Relaxed structures: WNi

Films of WNi were cut with (110) or (101) faces. Each has the bulk's composition, and bare surfaces. Indices refer to the conventional cell of the ordered crystal (P4/mmm). On the cubic axes of the simpler crystal in which Ni and W aren't told apart, (110) is of the type {100} and (101) is of the type {111}. The in-plane lattice was held at the bulk's, and all atoms relaxed.

The (110) surface of WNi (P4/mmm), 11.3 Å film, relaxed in PBEsol (Quantum ESPRESSO):
12
Lattice="3.7466 0 0 0 3.6908 0 0 0 22.3751" pbc="T T F"
W 1.873 0 6.564
Ni 0 1.845 6.669
W 0 0 8.323
Ni 1.873 1.845 8.423
W 1.873 0 10.268
Ni 0 1.845 10.262
W 0 0 12.107
Ni 1.873 1.845 12.114
Ni 0 1.845 13.953
W 1.873 0 14.052
Ni 1.873 1.845 15.706
W 0 0 15.811

The (101) surface of WNi (P4/mmm), 10.8 Å film, relaxed in PBEsol (Quantum ESPRESSO):
10
Lattice="4.5431 0 0 0 2.6492 0 0 0 21.6122" pbc="T T F"
Ni 3.826 1.325 6.542
W 1.544 0 6.578
W 3.115 0 8.62
Ni 0.867 1.325 8.687
W 0.101 0 10.806
Ni 2.372 1.325 10.806
Ni 3.877 1.325 12.925
W 1.63 0 12.992
W 3.201 0 15.034
Ni 0.919 1.325 15.07
